Relaxed structures: GaAlCO

A uniaxial stress strained GaAlCO along [0001]. Positive strain is tensile. Indices refer to the conventional cell of the ordered crystal (P3m1). The atoms and the rest of the lattice relaxed, so that the only stress is the imposed one.

GaAlCO (P3m1), relaxed in PBEsol:
{"group": "P3m1", "cell": {"a": 3.28, "c": 5.024}, "sites": [["Al", "1a", 0, 0, 0.5038], ["C", "1a", 0, 0, 0.8909], ["Ga", "1c", "2/3", "1/3", 0.962], ["O", "1c", "2/3", "1/3", 0.4033]]}

GaAlCO (P3m1), +1.2% uniaxial strain along [0001], relaxed in PBEsol:
{"group": "P3m1", "cell": {"a": 3.272, "c": 5.085}, "sites": [["Al", "1a", 0, 0, 0.5065], ["C", "1a", 0, 0, 0.8886], ["Ga", "1c", "2/3", "1/3", 0.9618], ["O", "1c", "2/3", "1/3", 0.403]]}

GaAlCO (P3m1), +2.4% uniaxial strain along [0001], relaxed in PBEsol:
{"group": "P3m1", "cell": {"a": 3.265, "c": 5.146}, "sites": [["Al", "1a", 0, 0, 0.509], ["C", "1a", 0, 0, 0.8866], ["Ga", "1c", "2/3", "1/3", 0.9612], ["O", "1c", "2/3", "1/3", 0.4032]]}

GaAlCO (P3m1), +3.6% uniaxial strain along [0001], relaxed in PBEsol:
{"group": "P3m1", "cell": {"a": 3.258, "c": 5.206}, "sites": [["Al", "1a", 0, 0, 0.5112], ["C", "1a", 0, 0, 0.8846], ["Ga", "1c", "2/3", "1/3", 0.9601], ["O", "1c", "2/3", "1/3", 0.404]]}

GaAlCO (P3m1), +3.6% uniaxial strain along [0001], other dimensions held, relaxed in PBEsol:
{"group": "P3m1", "cell": {"a": 3.28, "c": 5.206}, "sites": [["Al", "1a", 0, 0, 0.5107], ["C", "1a", 0, 0, 0.8853], ["Ga", "1c", "2/3", "1/3", 0.959], ["O", "1c", "2/3", "1/3", 0.405]]}
